Relaxed structures: Hf3TaNb2N6

The amount of S in Hf3TaNb2N6 was varied, by putting it in place of one N atom (site 1 of 6) in cells of 36 and 12 atoms. In each cell the atoms and the lattice relaxed.

Hf3TaNb2N6 (P3m1), relaxed in r2SCAN+D3(BJ)-ATM:
{"group": "P3m1", "cell": {"a": 3.043, "c": 16.514}, "sites": [["Hf", "1a", 0, 0, 0.2501], ["Hf", "1c", "2/3", "1/3", 0.0844], ["Hf", "1c", "2/3", "1/3", 0.4157], ["N", "1b", "1/3", "2/3", 0.1671], ["N", "1b", "1/3", "2/3", 0.3327], ["N", "1b", "1/3", "2/3", 0.5019], ["N", "1b", "1/3", "2/3", 0.6667], ["N", "1b", "1/3", "2/3", 0.8343], ["N", "1b", "1/3", "2/3", 0.9973], ["Nb", "1a", 0, 0, 0.583], ["Nb", "1c", "2/3", "1/3", 0.7497], ["Ta", "1a", 0, 0, 0.917]]}

S substituting for N (site 1 of 6) in Hf3TaNb2N6 (P3m1), 5.56% S, relaxed in r2SCAN:
{"group": "P31m", "cell": {"a": 5.307, "c": 16.799}, "sites": [["Hf", "3c", 0, 0.3319, 0.4195], ["Hf", "3c", 0, 0.3508, 0.0775], ["Hf", "3c", 0, 0.6506, 0.2577], ["N", "1a", 0, 0, 0.3393], ["N", "1a", 0, 0, 0.5046], ["N", "1a", 0, 0, 0.6666], ["N", "1a", 0, 0, 0.8311], ["N", "1a", 0, 0, 0.9908], ["N", "2b", "1/3", "2/3", 0.1672], ["N", "2b", "1/3", "2/3", 0.3395], ["N", "2b", "1/3", "2/3", 0.5046], ["N", "2b", "1/3", "2/3", 0.6666], ["N", "2b", "1/3", "2/3", 0.8314], ["N", "2b", "1/3", "2/3", 0.9912], ["Nb", "3c", 0, 0.3336, 0.7482], ["Nb", "3c", 0, 0.6664, 0.5843], ["S", "1a", 0, 0, 0.1671], ["Ta", "3c", 0, 0.6684, 0.9126]]}

S substituting for N (site 1 of 6) in Hf3TaNb2N6 (P3m1), 5.56% S, relaxed in LDA:
{"group": "P31m", "cell": {"a": 5.245, "c": 16.531}, "sites": [["Hf", "3c", 0, 0.332, 0.4201], ["Hf", "3c", 0, 0.3509, 0.077], ["Hf", "3c", 0, 0.6503, 0.2573], ["N", "1a", 0, 0, 0.3389], ["N", "1a", 0, 0, 0.5054], ["N", "1a", 0, 0, 0.667], ["N", "1a", 0, 0, 0.8309], ["N", "1a", 0, 0, 0.991], ["N", "2b", "1/3", "2/3", 0.1664], ["N", "2b", "1/3", "2/3", 0.3398], ["N", "2b", "1/3", "2/3", 0.5055], ["N", "2b", "1/3", "2/3", 0.6669], ["N", "2b", "1/3", "2/3", 0.831], ["N", "2b", "1/3", "2/3", 0.9906], ["Nb", "3c", 0, 0.3335, 0.7483], ["Nb", "3c", 0, 0.6665, 0.5848], ["S", "1a", 0, 0, 0.1667], ["Ta", "3c", 0, 0.6682, 0.9123]]}

S substituting for N (site 1 of 6) in Hf3TaNb2N6 (P3m1), 5.56% S, relaxed in r2SCAN+D3(BJ)-ATM:
{"group": "P31m", "cell": {"a": 5.296, "c": 16.766}, "sites": [["Hf", "3c", 0, 0.3319, 0.4196], ["Hf", "3c", 0, 0.3507, 0.0775], ["Hf", "3c", 0, 0.6506, 0.2576], ["N", "1a", 0, 0, 0.3392], ["N", "1a", 0, 0, 0.5046], ["N", "1a", 0, 0, 0.6666], ["N", "1a", 0, 0, 0.8311], ["N", "1a", 0, 0, 0.9909], ["N", "2b", "1/3", "2/3", 0.1672], ["N", "2b", "1/3", "2/3", 0.3395], ["N", "2b", "1/3", "2/3", 0.5046], ["N", "2b", "1/3", "2/3", 0.6666], ["N", "2b", "1/3", "2/3", 0.8313], ["N", "2b", "1/3", "2/3", 0.9912], ["Nb", "3c", 0, 0.3336, 0.7482], ["Nb", "3c", 0, 0.6664, 0.5844], ["S", "1a", 0, 0, 0.167], ["Ta", "3c", 0, 0.6684, 0.9127]]}

S substituting for N (site 1 of 6) in Hf3TaNb2N6 (P3m1), 16.7% S, relaxed in r2SCAN:
12
Lattice="3.0734 0 0 -1.5367 2.6617 0 0 0 17.5087" pbc="T T T"
Hf 1.537 0.887 1.05
S 0 1.774 2.922
Hf 0 0 4.815
N 0 1.774 6.162
Hf 1.537 0.887 7.529
N 0 1.774 8.958
Nb 0 0 10.291
N 0 1.774 11.675
Nb 1.537 0.887 13.043
N 0 1.774 14.435
Ta 0 0 15.802
N 0 1.774 17.123

S substituting for N (site 1 of 6) in Hf3TaNb2N6 (P3m1), 16.7% S, relaxed in LDA:
12
Lattice="3.0363 0 0 -1.5182 2.6295 0 0 0 17.2157" pbc="T T T"
Hf 1.518 0.877 1.025
S 0 1.753 2.861
Hf 0 0 4.731
N 0 1.753 6.057
Hf 1.518 0.877 7.41
N 0 1.753 8.821
Nb 0 0 10.127
N 0 1.753 11.486
Nb 1.518 0.877 12.827
N 0 1.753 14.19
Ta 0 0 15.533
N 0 1.753 16.834

S substituting for N (site 1 of 6) in Hf3TaNb2N6 (P3m1), 16.7% S, relaxed in r2SCAN+D3(BJ)-ATM:
12
Lattice="3.0671 0 0 -1.5336 2.6562 0 0 0 17.4694" pbc="T T T"
Hf 1.534 0.885 1.049
S 0 1.771 2.915
Hf 0 0 4.802
N 0 1.771 6.147
Hf 1.534 0.885 7.512
N 0 1.771 8.938
Nb 0 0 10.268
N 0 1.771 11.649
Nb 1.534 0.885 13.014
N 0 1.771 14.403
Ta 0 0 15.767
N 0 1.771 17.086
